Relaxed structures: InAlPSb

Films of InAlPSb with (010) faces were cut to different thicknesses. Each has the bulk's composition, and bare surfaces. Indices refer to the conventional cell of the ordered crystal (Cc). The in-plane lattice was held at the bulk's, and all atoms relaxed.

The (010) surface of InAlPSb (Cc), 4.2 Å film, relaxed in HSE06:
8
Lattice="7.3737 -0.0075 0 -2.3459 6.8803 0 0 0 15.3836" pbc="T T F"
Sb 0.401 3.508 6.058
P 5.42 0.194 6.732
Al 5.72 2.426 7.374
In 0.944 5.895 7.423
In 2.117 2.455 7.96
Al 4.547 5.866 8.009
P 4.247 3.634 8.652
Sb 1.574 0.068 9.325

The (010) surface of InAlPSb (Cc), 4.2 Å film, relaxed in PBEsol:
8
Lattice="7.3517 -0.0076 0 -2.3391 6.8639 0 0 0 15.3836" pbc="T T F"
Sb 0.393 3.509 6.055
P 5.398 0.194 6.709
Al 5.71 2.415 7.396
In 0.947 5.876 7.447
In 2.117 2.444 7.937
Al 4.54 5.847 7.988
P 4.228 3.626 8.675
Sb 1.563 0.077 9.329

The (010) surface of InAlPSb (Cc), 4.2 Å film, relaxed in r2SCAN:
8
Lattice="7.3846 -0.0025 0 -2.3447 6.8854 0 0 0 15.3836" pbc="T T F"
Sb 0.404 3.511 6.054
P 5.427 0.202 6.741
Al 5.73 2.434 7.372
In 0.951 5.897 7.427
In 2.123 2.454 7.956
Al 4.557 5.877 8.012
P 4.255 3.644 8.642
Sb 1.577 0.068 9.33

The (010) surface of InAlPSb (Cc), 8.5 Å film, relaxed in HSE06:
16
Lattice="7.3737 -0.0075 0 -2.3459 6.8803 0 0 0 19.6286" pbc="T T F"
Sb 0.628 3.27 6.229
P 5.594 0.116 6.529
In 1.026 5.912 7.02
Al 5.719 2.339 7.253
Al 4.225 6.006 8.436
P 4.301 3.604 8.656
In 1.822 2.802 8.769
Sb -0.69 6.877 8.961
Sb 2.997 6.873 10.667
In 5.509 2.798 10.859
P 0.614 3.608 10.973
Al 0.538 6.01 11.192
Al 2.032 2.343 12.375
In 4.713 5.909 12.608
P 1.907 0.119 13.099
Sb 4.315 3.266 13.4

The (010) surface of InAlPSb (Cc), 8.5 Å film, relaxed in PBEsol:
16
Lattice="7.3517 -0.0076 0 -2.3391 6.8639 0 0 0 19.6286" pbc="T T F"
Sb 0.642 3.248 6.258
P 5.569 0.112 6.496
In 1.026 5.889 7.069
Al 5.715 2.312 7.29
Al 4.201 6.001 8.41
P 4.286 3.607 8.652
In 1.821 2.813 8.797
Sb 1.636 0.008 8.99
Sb 5.312 0.004 10.638
In 5.497 2.809 10.832
P 0.61 3.61 10.976
Al 0.525 6.005 11.218
Al 2.039 2.316 12.339
In 4.702 5.885 12.559
P 1.893 0.116 13.132
Sb 4.318 3.244 13.37

The (010) surface of InAlPSb (Cc), 8.5 Å film, relaxed in r2SCAN:
16
Lattice="7.3846 -0.0025 0 -2.3447 6.8854 0 0 0 19.6286" pbc="T T F"
Sb 0.636 3.269 6.222
P 5.602 0.122 6.531
In 1.03 5.919 7.009
Al 5.728 2.348 7.239
Al 4.233 6.015 8.436
P 4.312 3.612 8.646
In 1.826 2.806 8.77
Sb -0.688 6.881 8.955
Sb 3.004 6.88 10.673
In 5.519 2.805 10.859
P 0.619 3.613 10.982
Al 0.541 6.017 11.192
Al 2.036 2.35 12.389
In 4.723 5.917 12.619
P 1.91 0.123 13.098
Sb 4.328 3.268 13.407

The (010) surface of InAlPSb (Cc), 12.7 Å film, relaxed in HSE06:
24
Lattice="7.3737 -0.0075 0 -2.3459 6.8803 0 0 0 23.8735" pbc="T T F"
Sb 0.664 3.257 6.176
P 5.634 0.073 6.593
In 1.052 5.877 7.022
Al 5.766 2.321 7.215
Al 4.259 5.969 8.505
P 4.334 3.57 8.605
In 1.858 2.784 8.724
Sb -0.667 6.878 8.947
In 5.584 2.752 10.747
Sb 3.061 6.819 10.76
P 0.66 3.573 10.898
Al 0.561 5.959 11.121
Al 1.734 2.519 12.752
P 1.833 0.133 12.975
Sb 4.233 3.379 13.114
In 4.411 6.192 13.126
Sb 0.506 3.437 14.927
In 0.685 6.224 15.149
P 5.506 0.13 15.268
Al 5.432 2.529 15.368
Al 4.594 5.761 16.659
In 2.225 2.437 16.852
P 4.461 3.513 17.281
Sb -0.509 6.697 17.697

The (010) surface of InAlPSb (Cc), 12.7 Å film, relaxed in PBEsol:
24
Lattice="7.3517 -0.0076 0 -2.3391 6.8639 0 0 0 23.8735" pbc="T T F"
Sb 0.669 3.24 6.191
P 5.618 0.064 6.586
In 1.054 5.85 7.07
Al 5.765 2.299 7.26
Al 4.24 5.957 8.505
P 4.318 3.566 8.617
In 1.853 2.79 8.734
Sb 1.666 0.009 8.972
In 5.565 2.75 10.746
Sb 3.05 6.804 10.76
P 0.652 3.57 10.892
Al 0.555 5.947 11.138
Al 1.725 2.515 12.735
P 1.822 0.138 12.982
Sb 4.22 3.373 13.113
In 4.396 6.182 13.128
Sb 0.496 3.441 14.902
In 0.684 6.222 15.14
P 5.488 0.134 15.257
Al 5.409 2.525 15.369
Al 4.596 5.731 16.613
In 2.223 2.418 16.803
P 4.448 3.496 17.287
Sb -0.501 6.672 17.682

The (010) surface of InAlPSb (Cc), 12.7 Å film, relaxed in r2SCAN:
24
Lattice="7.3846 -0.0025 0 -2.3447 6.8854 0 0 0 23.8735" pbc="T T F"
Sb 0.67 3.256 6.165
P 5.642 0.078 6.593
In 1.057 5.882 7.013
Al 5.776 2.329 7.199
Al 4.27 5.977 8.502
P 4.345 3.578 8.59
In 1.863 2.79 8.719
Sb -0.664 6.884 8.944
In 5.593 2.758 10.74
Sb 3.068 6.826 10.762
P 0.663 3.579 10.899
Al 0.564 5.965 11.122
Al 1.737 2.522 12.752
P 1.835 0.136 12.975
Sb 4.24 3.384 13.112
In 4.42 6.2 13.133
Sb 0.509 3.441 14.93
In 0.69 6.233 15.154
P 5.517 0.135 15.284
Al 5.442 2.534 15.371
Al 4.604 5.772 16.675
In 2.23 2.439 16.86
P 4.469 3.521 17.281
Sb -0.503 6.699 17.709

The (010) surface of InAlPSb (Cc), 17.0 Å film, relaxed in HSE06:
32
Lattice="7.3737 -0.0075 0 -2.3459 6.8803 0 0 0 28.1185" pbc="T T F"
Sb 0.686 3.231 6.198
P 5.651 0.061 6.561
In 1.074 5.863 6.997
Al 5.776 2.302 7.214
Al 4.272 5.958 8.477
P 4.348 3.558 8.609
In 1.872 2.77 8.755
Sb -0.652 6.859 8.914
In 5.602 2.737 10.749
Sb 3.082 6.809 10.729
P 0.677 3.555 10.938
Al 0.585 5.945 11.079
Al 1.75 2.503 12.806
P 1.852 0.119 12.921
Sb 4.238 3.394 13.106
In 4.438 6.192 13.095
Sb 0.551 3.398 15.013
In 0.752 6.195 15.023
P 5.539 0.116 15.198
Al 5.437 2.499 15.312
Al 4.271 5.941 17.04
P 4.364 3.551 17.18
In 1.915 2.741 17.369
Sb -0.605 6.812 17.39
Sb 3.035 6.855 19.204
In 5.559 2.766 19.364
P 0.661 3.562 19.51
Al 0.585 5.961 19.642
Al 2.089 2.306 20.905
In 4.761 5.86 21.121
P 1.964 0.065 21.558
Sb 4.373 3.227 21.921

The (010) surface of InAlPSb (Cc), 17.0 Å film, relaxed in PBEsol:
32
Lattice="7.3517 -0.0076 0 -2.3391 6.8639 0 0 0 28.1185" pbc="T T F"
Sb 0.696 3.209 6.232
P 5.634 0.053 6.551
In 1.077 5.836 7.053
Al 5.773 2.276 7.266
Al 4.251 5.946 8.474
P 4.333 3.554 8.626
In 1.869 2.776 8.784
Sb -0.66 6.853 8.946
Sb 3.069 6.795 10.726
In 5.586 2.736 10.751
P 0.672 3.549 10.951
Al 0.579 5.932 11.103
Al 1.744 2.496 12.809
P 1.842 0.121 12.938
Sb 4.227 3.39 13.105
In 4.423 6.182 13.087
Sb 0.551 3.394 15.013
In 0.747 6.186 15.031
P 5.518 0.117 15.181
Al 5.42 2.492 15.31
Al 4.254 5.928 17.016
P 4.348 3.545 17.167
In 1.91 2.74 17.368
Sb -0.607 6.799 17.393
Sb 3.016 6.849 19.173
In 5.545 2.772 19.335
P 0.657 3.558 19.493
Al 0.575 5.95 19.644
Al 2.097 2.28 20.853
In 4.753 5.833 21.065
P 1.958 0.056 21.568
Sb 4.372 3.206 21.886

The (010) surface of InAlPSb (Cc), 17.0 Å film, relaxed in r2SCAN:
32
Lattice="7.3846 -0.0025 0 -2.3447 6.8854 0 0 0 28.1185" pbc="T T F"
Sb 0.692 3.231 6.184
P 5.66 0.067 6.557
In 1.08 5.869 6.985
Al 5.786 2.311 7.195
Al 4.282 5.966 8.471
P 4.359 3.566 8.593
In 1.878 2.775 8.747
Sb -0.648 6.864 8.907
In 5.611 2.742 10.742
Sb 3.089 6.815 10.727
P 0.68 3.56 10.937
Al 0.588 5.95 11.076
Al 1.754 2.506 12.804
P 1.855 0.122 12.915
Sb 4.245 3.4 13.105
In 4.449 6.202 13.096
Sb 0.552 3.401 15.014
In 0.757 6.203 15.022
P 5.547 0.121 15.203
Al 5.446 2.505 15.315
Al 4.281 5.949 17.043
P 4.372 3.559 17.181
In 1.918 2.743 17.376
Sb -0.603 6.816 17.392
Sb 3.044 6.863 19.211
In 5.57 2.774 19.371
P 0.667 3.567 19.526
Al 0.59 5.967 19.648
Al 2.093 2.312 20.923
In 4.773 5.868 21.133
P 1.968 0.069 21.562
Sb 4.385 3.23 21.935
